Relaxed structures: Ge3Si7

One point defect at a time was put into Ge3Si7: Ge vacancy (site 3 of 3); Si interstitial; H interstitial. The perfect cell has 30 atoms. Its lattice was held, and the atoms relaxed.

A neutral Si interstitial in Ge3Si7 (P1), 30-atom cell, relaxed in PBE (GPAW):
31
Lattice="3.9307 -5.5503 0 7.8615 5.5503 0 1.9654 2.7767 9.8219" pbc="T T T"
Si 3.876 -2.712 0.018
Si 1.93 -1.374 0.025
Si 5.852 -1.395 0.037
Si 7.792 -2.764 0.084
Si 7.858 2.82 0.125
Si 5.843 4.038 0.252
Si 3.885 -4.216 1.822
Si 1.944 0.055 1.889
Si 5.854 0.067 1.887
Si 9.781 0.032 1.997
Si 3.888 1.389 1.97
Si 7.832 1.376 1.983
Si 3.898 -2.877 3.754
Ge 5.909 -1.393 3.838
Ge 9.797 4.155 3.831
Si 3.946 2.749 3.904
Si 7.835 2.756 3.9
Ge 5.891 4.189 3.972
Si 6 0.141 5.808
Si 3.963 1.393 5.82
Si 11.876 1.402 5.84
Si 7.952 1.456 5.842
Si 4.182 -1.643 5.927
Si 9.876 0.1 5.906
Si 9.925 5.539 5.866
Ge 5.904 -1.336 7.842
Ge 3.939 2.735 7.822
Ge 7.827 2.754 7.87
Ge 9.787 4.23 7.949
Ge 5.878 4.252 7.878
Ge 11.712 2.618 8.085

A neutral H interstitial in Ge3Si7 (P1), 30-atom cell, relaxed in PBE (GPAW):
31
Lattice="3.9307 -5.5503 0 7.8615 5.5503 0 1.9654 2.7767 9.8219" pbc="T T T"
Si 7.862 -2.72 0.042
Si 1.951 -1.371 0.009
Si 5.897 -1.383 0.009
Si 7.878 2.816 0.041
Si 5.915 4.141 0.086
Si 3.907 -4.153 1.817
Si 1.951 0.087 1.872
Si 5.907 0.083 1.862
Si 3.93 1.404 1.928
Si 7.88 1.398 1.925
Si 9.825 0.035 1.951
Si 3.918 -2.538 3.494
Ge 5.945 -1.318 3.822
Ge 9.755 4.237 3.838
Si 7.86 2.738 3.877
Si 3.924 2.751 3.875
Ge 5.898 4.158 3.91
H 11.794 2.118 4.869
Si 5.892 0.063 5.805
Si 3.931 1.406 5.817
Si 7.867 1.388 5.816
Si 9.785 -0.01 5.895
Si 9.891 5.541 5.88
Si 11.806 1.137 6.193
Ge 5.895 -1.294 7.799
Ge 7.862 2.744 7.824
Ge 3.908 2.756 7.83
Ge 11.818 2.751 7.947
Ge 5.887 4.202 7.889
Ge 9.839 4.196 7.876
Si 5.88 0.081 9.797
